Computed properties of LiIrPb2O6 (R3)

The starting structure is a calculated one from the Alexandria database (agm004950864).

How was it computed?
We optimised the atoms and lattice with plane-wave r2SCAN in our DFT code, keeping the symmetry. For comparison we relaxed it with the hybrid HSE06 (our DFT code), PBEsol (our DFT code) and the machine-learned potential MACE-MPA-0.

Computing times, on virtual CPUs of a shared AMD EPYC server
Method | k-points | One run
r2SCAN (our DFT code) | 7×7×7 | 82 s on 1 CPU
PBEsol (our DFT code) | 7×7×7 | 45 s on 1 CPU
MS2 (VASP) | 7×7×7 | not given
HSE06 (our DFT code) | 7×7×7 | 73 s on 6 CPUs
HISS (our DFT code) | 7×7×7 | 62 s on 6 CPUs
MACE-MPA-0 | n/a | under 1 s on 1 CPU
One run is the wall time to compute the 10-atom cell from scratch, at fixed geometry with those k-points, plus any analysis of its bands, orbitals and charges, which differs between methods.

HSE06 tends to make a metal's bands too wide and its moments too large, so a GGA is often nearer to measurement. The density of states is a broadened average over interpolated bands, and can be 20% or more from the value at the Fermi level itself.

Where are the atoms?
data_LiIrPb2O6
_symmetry_space_group_name_H-M 'R3'
_symmetry_Int_Tables_number 146
_cell_length_a 5.582
_cell_length_b 5.582
_cell_length_c 13.98
_cell_angle_alpha 90
_cell_angle_beta 90
_cell_angle_gamma 120
loop_
_atom_site_label
_atom_site_fract_x
_atom_site_fract_y
_atom_site_fract_z
Li1 0 0 0.0041
O1 0.0349 0.6194 0.2766
O2 0.0785 0.3443 0.1181
Ir1 0 0 0.5249
Pb1 0 0 0.2348
Pb2 0 0 0.7483

What does the calculation predict?
Property | r2SCAN | HSE06 | PBEsol | MACE-MPA-0
Formation energy (eV/atom) | −1.194 | −0.958 | −1.147 | −1.245
Volume per atom (Å³) | 12.58 | 12.36 | 12.50 | 14.40
Bulk modulus (GPa) | 69 | 75 | 64 | 44
Density of states at E_F (states/eV per atom) | 0.41 | 0.30 | 0.43 | n/a
Shear modulus (GPa) | 36 | 46 | 32 | 26
Debye temperature from elasticity (K) | 278 | 314 | 262 | 243

It has no band gap in r2SCAN, and the states at the Fermi level are mainly O p and Ir d. It has none in HSE06 either.

What is known of its stability?
At 0 K, PBEsol finds no imaginary vibration at the zone centre.